Relaxed structures: Sc3SnO

Films of Sc3SnO were cut with (100) or (101) faces. Each has the bulk's composition, and bare surfaces. Indices refer to the conventional cell of the ordered crystal (P4/mbm). The in-plane lattice was held at the bulk's, and all atoms relaxed.

The (101) surface of Sc3SnO (P4/mbm), 12.7 Å film, relaxed in r2SCAN:
35
Lattice="6.1459 0 0 0 7.719 0 0 0 25.4821" pbc="T T F"
Sc 4.506 0.301 6.536
Sn 3.199 5.307 7.191
Sc 0.105 5.249 7.259
O 3.098 1.374 7.456
Sc 1.287 2.387 7.797
Sc 4.38 2.835 8.27
Sn 6.073 0.003 9.01
O 0.035 3.845 8.991
Sc 2.933 7.713 9.116
Sc 1.805 4.827 9.829
Sc 4.85 5.276 10.113
Sc 0.083 2.436 10.865
Sn 3.138 2.482 10.931
O 3.05 6.31 10.89
Sc 1.264 7.305 11.704
Sc 4.354 0.033 11.962
O 0 1.049 12.741
Sn 0 4.908 12.741
Sc 3.073 4.908 12.741
Sc 1.792 2.065 13.52
Sc 4.882 2.512 13.778
O 3.096 3.507 14.592
Sn 3.008 7.335 14.551
Sc 6.063 7.381 14.617
Sc 1.296 4.541 15.369
Sc 4.341 4.989 15.653
Sc 3.213 2.104 16.366
Sn 0.073 2.095 16.472
O 6.111 5.972 16.491
Sc 1.766 6.982 17.212
Sc 4.859 7.43 17.685
O 3.048 0.724 18.026
Sc 6.041 4.567 18.223
Sn 2.947 4.509 18.291
Sc 1.64 1.796 18.946

The (101) surface of Sc3SnO (P4/mbm), 12.7 Å film, relaxed in PBEsol:
35
Lattice="6.1635 0 0 0 7.619 0 0 0 25.4821" pbc="T T F"
Sc 4.416 7.568 6.628
Sn 3.159 4.943 7.333
Sc 0.099 4.952 7.388
O 3.118 1.131 7.506
Sc 1.447 2.288 8.006
Sc 4.52 2.495 8.337
O 0.041 3.613 9.086
Sn 6.108 7.426 9.077
Sc 2.955 7.432 9.195
Sc 1.64 4.767 10.029
Sc 4.727 4.951 10.117
Sc 0.039 2.295 10.904
Sn 3.099 2.336 10.942
O 3.062 6.138 10.943
Sc 1.417 7.295 11.824
Sc 4.51 7.475 11.904
O 0 1.035 12.741
Sn 0 4.845 12.741
Sc 3.082 4.845 12.741
Sc 1.654 2.215 13.578
Sc 4.747 2.395 13.658
O 3.101 3.552 14.539
Sn 3.065 7.353 14.541
Sc 6.125 7.395 14.578
Sc 1.437 4.739 15.366
Sc 4.524 4.922 15.453
Sc 3.208 2.258 16.287
Sn 0.056 2.264 16.405
O 6.122 6.077 16.396
Sc 1.643 7.194 17.145
Sc 4.717 7.402 17.477
O 3.045 0.94 17.976
Sn 3.004 4.747 18.149
Sc 6.064 4.738 18.094
Sc 1.747 2.122 18.854

The (101) surface of Sc3SnO (P4/mbm), 12.7 Å film, relaxed in r2SCAN+rVV10:
35
Lattice="6.1328 0 0 0 7.6937 0 0 0 25.4821" pbc="T T F"
Sc 4.499 0.288 6.544
Sn 3.188 5.274 7.212
Sc 0.102 5.224 7.269
O 3.091 1.354 7.469
Sc 1.287 2.372 7.811
Sc 4.373 2.809 8.287
O 0.034 3.821 9.002
Sn 6.059 7.685 9.027
Sc 2.927 7.677 9.129
Sc 1.794 4.808 9.844
Sc 4.834 5.244 10.119
Sc 0.081 2.422 10.874
Sn 3.129 2.466 10.939
O 3.043 6.282 10.896
Sc 1.268 7.283 11.714
Sc 4.352 0.024 11.96
O 0 1.045 12.741
Sn 0 4.892 12.741
Sc 3.066 4.892 12.741
Sc 1.781 2.067 13.522
Sc 4.865 2.502 13.769
Sn 3.004 7.319 14.543
O 3.09 3.503 14.586
Sc 6.052 7.362 14.609
Sc 1.299 4.541 15.363
Sc 4.339 4.977 15.638
Sc 3.206 2.108 16.353
Sn 0.074 2.099 16.455
O 6.099 5.964 16.48
Sc 1.76 6.976 17.195
Sc 4.846 7.413 17.671
O 3.041 0.736 18.013
Sc 6.031 4.56 18.213
Sn 2.945 4.51 18.27
Sc 1.634 1.803 18.938
